Crystal record: CaAuAgGe2 (I-4m2)

This crystal was built from CaAuCuGe2 (I-4m2) by replacing Cu by Ag.

How was it computed?
Our DFT code relaxed the cell in r2SCAN, with our DFT code's soft PAW datasets, plane waves to 500 eV, Gaussian smearing of 0.1 eV. A copy was also relaxed with PBEsol (our DFT code), the machine-learned potential PET-OMat-S and SG4 (VASP).

Computing times, on virtual CPUs of a shared Intel Xeon server
Method | k-points | One run
r2SCAN (our DFT code) | 9×9×9 | 3.2 min on 1 CPU
r2SCAN (GPAW) | 9×9×9 | not given
PBEsol (our DFT code) | 9×9×9 | 2 min on 1 CPU
SG4 (VASP) | 9×9×9 | not given
r2SCAN+rVV10 (our DFT code) | 9×9×9 | 1.7 min on 1 CPU
HSE06 (our DFT code) | 7×7×7 | 3.6 min on 4 CPUs
HISS+SOC (our DFT code) | 7×7×7 | 5.6 min on 16 CPUs
PET-OMat-S | n/a | under 1 s on 1 CPU
One run is the wall time to compute the 5-atom cell from scratch, at fixed geometry with those k-points, plus any analysis of its bands, orbitals and charges, which differs between methods.

SG4 is a GGA for solids, built on the semiclassical atom's expansion to fourth order. The density of states is a broadened average over interpolated bands, and can be 20% or more from the value at the Fermi level itself.

Where are the atoms?
The crystal is tetragonal (I-4m2). Its primitive cell in extended XYZ format, in Å:
5
Lattice="0 -4.3672 0 -4.3672 0 0 2.1836 -2.1836 -5.3299" pbc="T T T"
Ca 0 0 0
Ag 0 -2.184 -2.665
Ge -2.184 -2.184 -1.207
Ge 0 -4.367 -4.123
Au -2.184 -4.367 -2.665

What does the calculation predict?
Property | r2SCAN | PBEsol | PET-OMat-S | SG4
Formation energy (eV/atom) | −0.398 | −0.422 | −0.392 | n/a
Volume per atom (Å³) | 20.33 | 19.92 | 21.05 | 19.84
Bulk modulus (GPa) | n/a | 82 | 68 | n/a
Density of states at E_F (states/eV per atom) | 0.28 | 0.29 | n/a | 0.29
Shear modulus (GPa) | n/a | 29 | 22 | n/a
Debye temperature from elasticity (K) | n/a | 232 | 205 | n/a
Highest phonon at Γ (cm⁻¹) | 253 | 254 | 242 | n/a

It has no band gap in r2SCAN. It has none in HSE06 or HISS+SOC either. Local-orbital BLYP in the program SIESTA disagrees on the volume per atom, giving 22.71 Å³.

What is known of its stability?
At 0 K, r2SCAN finds no imaginary vibration at the zone centre.